Relaxed structures: Cr3Ru

Films of Cr3Ru with (110) faces were cut to different thicknesses. Each has the bulk's composition, and bare surfaces. The in-plane lattice was held at the bulk's, and all atoms relaxed.

The (110) surface of Cr3Ru (P4/mmm), 4.0 Å film, spin-polarized, relaxed in r2SCAN (doubtful):
8
Lattice="6.0375 0 0 0 4.1393 0 0 0 15.0089" pbc="T T F"
Cr 1.532 0 6.438
Cr 4.506 0 6.438
Cr 0 2.07 6.428
Ru 3.019 2.07 6.5
Ru 3.019 0 8.509
Cr 0 0 8.58
Cr 1.532 2.07 8.57
Cr 4.506 2.07 8.57

The (110) surface of Cr3Ru (P4/mmm), 4.0 Å film, spin-polarized, relaxed in PBEsol (doubtful):
8
Lattice="5.8582 0 0 0 4.0163 0 0 0 15.0089" pbc="T T F"
Ru 2.929 2.008 6.549
Cr 1.379 0 6.571
Cr 4.479 0 6.571
Cr 0 2.008 6.569
Cr 0 0 8.44
Cr 1.379 2.008 8.437
Cr 4.479 2.008 8.437
Ru 2.929 0 8.46

The (110) surface of Cr3Ru (P4/mmm), 6.0 Å film, spin-polarized, relaxed in r2SCAN (doubtful):
12
Lattice="6.0375 0 0 0 4.1393 0 0 0 17.0179" pbc="T T F"
Cr 0 2.07 6.325
Cr 1.526 0 6.407
Cr 4.512 0 6.407
Ru 3.019 2.07 6.513
Cr 0 0 8.509
Ru 3.019 0 8.509
Cr 1.44 2.07 8.509
Cr 4.597 2.07 8.509
Ru 3.019 2.07 10.505
Cr 1.526 0 10.611
Cr 4.512 0 10.611
Cr 0 2.07 10.693

The (110) surface of Cr3Ru (P4/mmm), 6.0 Å film, spin-polarized, relaxed in PBEsol (doubtful):
12
Lattice="5.8582 0 0 0 4.0163 0 0 0 17.0179" pbc="T T F"
Cr 0 2.008 6.537
Cr 1.358 0 6.554
Cr 4.5 0 6.554
Ru 2.929 2.008 6.575
Cr 0 0 8.509
Ru 2.929 0 8.509
Cr 1.338 2.008 8.509
Cr 4.52 2.008 8.509
Ru 2.929 2.008 10.443
Cr 1.358 0 10.464
Cr 4.5 0 10.464
Cr 0 2.008 10.48

The (110) surface of Cr3Ru (P4/mmm), 8.0 Å film, spin-polarized, relaxed in r2SCAN (doubtful):
16
Lattice="6.0375 0 0 0 4.1393 0 0 0 19.0268" pbc="T T F"
Cr 0 2.07 6.307
Cr 1.531 0 6.362
Cr 4.507 0 6.362
Ru 3.019 2.07 6.517
Cr 0 0 8.437
Ru 3.019 0 8.509
Cr 1.432 2.07 8.471
Cr 4.606 2.07 8.471
Ru 3.019 2.07 10.518
Cr 1.432 0 10.556
Cr 4.606 0 10.556
Cr 0 2.07 10.59
Ru 3.019 0 12.51
Cr 0 0 12.719
Cr 1.531 2.07 12.664
Cr 4.507 2.07 12.664

The (110) surface of Cr3Ru (P4/mmm), 8.0 Å film, spin-polarized, relaxed in PBEsol (doubtful):
16
Lattice="5.8582 0 0 0 4.0163 0 0 0 19.0268" pbc="T T F"
Cr 0 2.008 6.505
Cr 1.365 0 6.555
Cr 4.493 0 6.555
Ru 2.929 2.008 6.576
Cr 0 0 8.481
Cr 1.335 2.008 8.474
Cr 4.523 2.008 8.474
Ru 2.929 0 8.562
Cr 0 2.008 10.545
Ru 2.929 2.008 10.465
Cr 1.335 0 10.553
Cr 4.523 0 10.553
Cr 0 0 12.522
Ru 2.929 0 12.451
Cr 1.365 2.008 12.472
Cr 4.493 2.008 12.472
